Hf2Co3Al (R-3m)

Hf2Co3Al was built from Sc2Co3Al (R-3m) by replacing Sc by Hf.

How was it computed?
r2SCAN: meta-GGA DFT (our DFT code), gave the structure
HSE06: hybrid DFT (our DFT code), relaxed for itself
PBEsol: plane-wave DFT (our DFT code), relaxed for itself
RPA@r2SCAN: random-phase approximation (VASP), at the r2SCAN geometry

Computing times, on virtual CPUs of a shared AMD EPYC server
Method | k-points | One run
r2SCAN (our DFT code) | 9×9×9 | 60 s on 1 CPU
r2SCAN (VASP) | 9×9×9 | not given
PBEsol (our DFT code) | 9×9×9 | 43 s on 1 CPU
TPSS (VASP) | 9×9×9 | not given
MS-B86bl (VASP) | 9×9×9 | not given
HSE06 (our DFT code) | 7×7×7 | 53 s on 4 CPUs
RPA@r2SCAN (VASP) | n/a | not given
One run is the wall time to compute the 6-atom cell from scratch, at fixed geometry with those k-points, plus any analysis of its bands, orbitals and charges, which differs between methods. The RPA's time for a cell covers about twenty starts of its program, on the primitive cell and several k-meshes, which count as one run.

The properties listed below are for a state with no moment on Co. The RPA's numerical error is about 5 meV per atom in a crystal with a clear gap and 15 in one without, or at times three times that, so it doesn't resolve smaller differences. Its formation energies count from magnetic elements whose own energies can be 0.1 to 0.2 eV per atom off. HSE06 tends to make a metal's bands too wide and its moments too large, so a GGA is often nearer to measurement. The density of states is a broadened average over interpolated bands, and can be 20% or more from the value at the Fermi level itself.

Where are the atoms?
{"space_group": "R-3m (No. 166, hexagonal axes)", "abc_angstrom": [5.011, 5.011, 11.485], "angles": [90, 90, 120], "sites": [["Al", "3a", 0, 0, 0], ["Hf", "6c", 0, 0, 0.3741], ["Co", "9d", 0, 0.5, 0.5]]}

What is known of its stability?
At 0 K, r2SCAN finds no imaginary vibration at the zone centre.

What does the calculation predict?
Property | Method and value
Formation energy (eV/atom) | r2SCAN gives −0.359, HSE06 gives −0.127, PBEsol gives −0.491, RPA@r2SCAN gives −0.400
Volume per atom (Å³) | r2SCAN gives 13.87, HSE06 gives 13.92, PBEsol gives 13.68
Bulk modulus (GPa) | HSE06 gives 178, PBEsol gives 188
Density of states at E_F (states/eV per atom) | r2SCAN gives 0.75, HSE06 gives 0.37, PBEsol gives 0.79
Shear modulus (GPa) | HSE06 gives 88, PBEsol gives 91
Debye temperature from elasticity (K) | HSE06 gives 387, PBEsol gives 393

It has no band gap in r2SCAN. It has none in HSE06 either.